Relaxed structures: Ga2Te5

One point defect at a time was put into Ga2Te5: Ga vacancy; Te vacancy (3-fold site); H interstitial. The perfect cell has 28 atoms. Its lattice was held, and the atoms relaxed.

A neutral Ga vacancy in Ga2Te5 (I4/m), 28-atom cell, relaxed in r2SCAN (VASP):
{"group": "I-4", "cell": {"a": 11.522, "c": 13.838}, "sites": [["Ga", "2a", 0, 0, 0], ["Ga", "2c", 0, 0.5, 0.25], ["Ga", "2d", 0, 0.5, 0.75], ["Ga", "4e", 0, 0, 0.2528], ["Ga", "4f", 0, 0.5, 0.5014], ["Te", "8g", 0.0007, 0.1796, 0.372], ["Te", "8g", 0.0009, 0.6739, 0.1256], ["Te", "8g", 0.004, 0.6766, 0.6259], ["Te", "8g", 0.0055, 0.1734, 0.8737], ["Te", "8g", 0.2388, 0.7549, 0.362]]}

A neutral Ga vacancy in Ga2Te5 (I4/m), 28-atom cell, relaxed in PBEsol (GPAW):
{"group": "I-4", "cell": {"a": 11.099, "c": 13.608}, "sites": [["Ga", "2a", 0, 0, 0], ["Ga", "2c", 0, 0.5, 0.25], ["Ga", "2d", 0, 0.5, 0.75], ["Ga", "4e", 0, 0, 0.2576], ["Ga", "4f", 0, 0.5, 0.5011], ["Te", "8g", 0.0104, 0.1881, 0.3766], ["Te", "8g", 0.0118, 0.6854, 0.6253], ["Te", "8g", 0.0124, 0.6825, 0.1259], ["Te", "8g", 0.0128, 0.1811, 0.8719], ["Te", "8g", 0.2414, 0.7517, 0.362]]}

A neutral Te vacancy (3-fold site) in Ga2Te5 (I4/m), 28-atom cell, relaxed in r2SCAN (VASP):
27
Lattice="-8.1474 0 6.9189 0 -8.1474 -6.9189 8.1474 0 6.9189" pbc="T T T"
Te -2.647 -6.779 -3.453
Ga 0.087 -4.038 -1.878
Te -0.022 -7.947 0
Te -5.538 -6.742 0
Te 2.709 -6.667 0
Te -1.322 -5.495 0
Te 1.436 -2.732 0
Ga 0.087 -4.038 1.878
Te -6.741 -5.431 3.216
Te -2.647 -6.779 3.453
Te -4.032 -4.082 3.457
Te 4.116 -4.082 3.461
Te 2.596 -1.426 3.484
Te -1.358 -2.656 3.632
Te 1.407 -5.431 3.703
Ga -4.128 -0.015 5.176
Ga 4.06 -0.029 5.183
Ga 0.035 -3.987 5.6
Te -1.66 -5.67 6.919
Te 5.421 -1.519 6.919
Te -2.7 -1.405 6.919
Te 8.055 -0.019 6.919
Ga 0.035 -3.987 8.238
Ga -4.128 -0.015 8.662
Ga 4.06 -0.029 8.655
Te -1.358 -2.656 10.206
Te 2.596 -1.426 10.354

A neutral Te vacancy (3-fold site) in Ga2Te5 (I4/m), 28-atom cell, relaxed in PBEsol (GPAW):
27
Lattice="-7.848 0 6.8041 0 -7.848 -6.8041 7.848 0 6.8041" pbc="T T T"
Te -2.404 -6.536 -3.406
Ga 0.072 -3.895 -1.829
Te -0.01 -7.745 0
Te -5.311 -6.348 0
Te 2.614 -6.313 0
Te -1.388 -5.317 0
Te 1.518 -2.62 0
Ga 0.072 -3.895 1.829
Te -6.517 -5.365 3.17
Te -2.404 -6.536 3.406
Te -3.886 -3.937 3.408
Te 3.962 -3.937 3.396
Te 2.361 -1.367 3.428
Te -1.317 -2.414 3.539
Te 1.331 -5.365 3.634
Ga -3.967 -0.015 5.082
Ga 3.925 -0.043 5.104
Ga 0.058 -3.783 5.48
Te -1.709 -5.405 6.804
Te 5.244 -1.61 6.804
Te -2.617 -1.516 6.804
Te 7.791 -0.003 6.804
Ga 0.058 -3.783 8.128
Ga -3.967 -0.015 8.527
Ga 3.925 -0.043 8.505
Te -1.317 -2.414 10.069
Te 2.361 -1.367 10.18

A neutral H interstitial in Ga2Te5 (I4/m), 28-atom cell, relaxed in r2SCAN (VASP):
{"group": "I4", "cell": {"a": 11.522, "c": 13.838}, "sites": [["Ga", "8c", 0.2471, 0.2475, 0.6292], ["Ga", "8c", 0.2473, 0.7525, 0.3802], ["H", "2a", 0, 0, 0.0993], ["Te", "2a", 0, 0, 0.5053], ["Te", "2a", 0, 0, 0.9788], ["Te", "4b", 0, 0.5, 0.2548], ["Te", "8c", 0.0725, 0.2539, 0.5046], ["Te", "8c", 0.0755, 0.7537, 0.7571], ["Te", "8c", 0.0756, 0.7534, 0.2526], ["Te", "8c", 0.0789, 0.2646, 0.0048]]}

A neutral H interstitial in Ga2Te5 (I4/m), 28-atom cell, relaxed in PBEsol (GPAW):
{"group": "I4", "cell": {"a": 11.099, "c": 13.608}, "sites": [["Ga", "8c", 0.246, 0.2508, 0.6292], ["Ga", "8c", 0.2462, 0.2498, 0.3791], ["H", "2a", 0, 0, 0.1099], ["Te", "2a", 0, 0, 0.5045], ["Te", "2a", 0, 0, 0.9849], ["Te", "4b", 0, 0.5, 0.254], ["Te", "8c", 0.0623, 0.2635, 0.5042], ["Te", "8c", 0.0653, 0.7623, 0.2539], ["Te", "8c", 0.066, 0.7624, 0.754], ["Te", "8c", 0.0683, 0.2666, 0.0045]]}
